Orthorhombic NiCdZnO3 from first principles

This crystal was built from MgCdZnO3 (Imm2; itself made from ZnO by substitution) by replacing Mg by Ni.

We optimised the atoms and lattice with plane-wave PBE in VASP, keeping the symmetry. For comparison we relaxed it with the machine-learned potential MACE-MPA-0.

Computing times, on virtual CPUs of a shared server
Method | k-points | One run
PBE (VASP) | 10×10×10 | 4.3 min on 4 CPUs
MACE-MPA-0 | n/a | under 1 s on 1 CPU
One run is the wall time to compute the 6-atom cell from scratch, at fixed geometry with those k-points, plus any analysis of its bands, orbitals and charges, which differs between methods.

The density of states is a broadened average over interpolated bands, and can be 20% or more from the value at the Fermi level itself. PBE often misses the gap of magnetic compounds like this one. Bulk NiCdZnO3 was computed with parallel spins. At its relaxed geometry under PBE, one antiparallel start ends about 120 meV per magnetic atom higher, and no other order was tried.

data_NiCdZnO3
_symmetry_space_group_name_H-M 'Imm2'
_symmetry_Int_Tables_number 44
_cell_length_a 3.4
_cell_length_b 3.432
_cell_length_c 13.839
_cell_angle_alpha 90
_cell_angle_beta 90
_cell_angle_gamma 90
loop_
_atom_site_label
_atom_site_fract_x
_atom_site_fract_y
_atom_site_fract_z
O1 0 0.5 0.3932
O2 0.5 0 0.2556
O3 0 0.5 0.0997
Ni1 0 0 0.3258
Zn1 0 0 0.678
Cd1 0 0 0.9976

At 0 K, MACE-MPA-0 finds no imaginary vibration in a supercell of 24 atoms.

Formation energy (eV/atom): PBE gives −0.954
Spin moment per atom (μB): PBE gives 0.34
Volume per atom (Å³): PBE gives 13.46, MACE-MPA-0 gives 13.73
Bulk modulus (GPa): MACE-MPA-0 gives 105
Density of states at E_F (states/eV per atom): PBE gives 0.24

It has no band gap in PBE, and the states at the Fermi level are mainly Ni d.